Ag3InSb2 (Cmcm)

This crystal was modelled from Au3InBi2 (Cmcm) by replacing Bi by Sb, then replacing Au by Ag.

The geometry is from r2SCAN (VASP, 500 eV cutoff) under symmetry constraints. Single-point runs followed with the hybrid HSE06 (VASP). Values from PBEsol (VASP) and the machine-learned potential PET-OMAD-S follow a separate relaxation.

Computing times, on virtual CPUs of a shared Intel Xeon server
Method | k-points | One run
r2SCAN (VASP) | 5×5×6 | not given
r2SCAN (GPAW) | 5×5×6 | 20 min on 8 CPUs
PBEsol (VASP) | 5×5×6 | not given
rSCAN (VASP) | 5×5×6 | not given
MS-B86bl (VASP) | 5×5×6 | not given
HSE06 (VASP) | 6×6×6 | not given
PET-OMAD-S | n/a | under 1 s on 1 CPU
One run is the wall time to compute the 12-atom cell from scratch, at fixed geometry with those k-points, plus any analysis of its bands, orbitals and charges, which differs between methods. HSE06 (VASP) takes its exact exchange from every second k-point along each axis.

HSE06 tends to make a metal's bands too wide and its moments too large, so a GGA is often nearer to measurement. The density of states is a broadened average over interpolated bands, and can be 20% or more from the value at the Fermi level itself. The k-mesh alone can make changes of about 3% in the density of states, so its trend here is hardly resolved.

The crystal is orthorhombic, Cmcm (No. 63), with a = 12.948 Å, b = 7.780 Å, c = 5.602 Å. Its sites are In 4c (0, 0.328, 1/4); Ag 4a (0, 0, 0), 8e (0.3304, 0, 0); Sb 8g (0.3375, 0.321, 1/4).

At 0 K, PET-OMAD-S finds no imaginary vibration in a supercell of 24 atoms. In r2SCAN it is unstable against its elements.

Method | Formation energy (eV/atom) | Volume per atom (Å³) | Bulk modulus (GPa) | Density of states within 0.4 eV of E_F (states/eV per atom)
r2SCAN | 0.060 | 23.51 | n/a | 0.38
HSE06 | n/a | n/a | n/a | 0.33
PBEsol | 0.035 | 22.69 | n/a | 0.38
PET-OMAD-S | 0.049 | 22.66 | 69 | n/a

It has no band gap in r2SCAN. It has none in HSE06 either.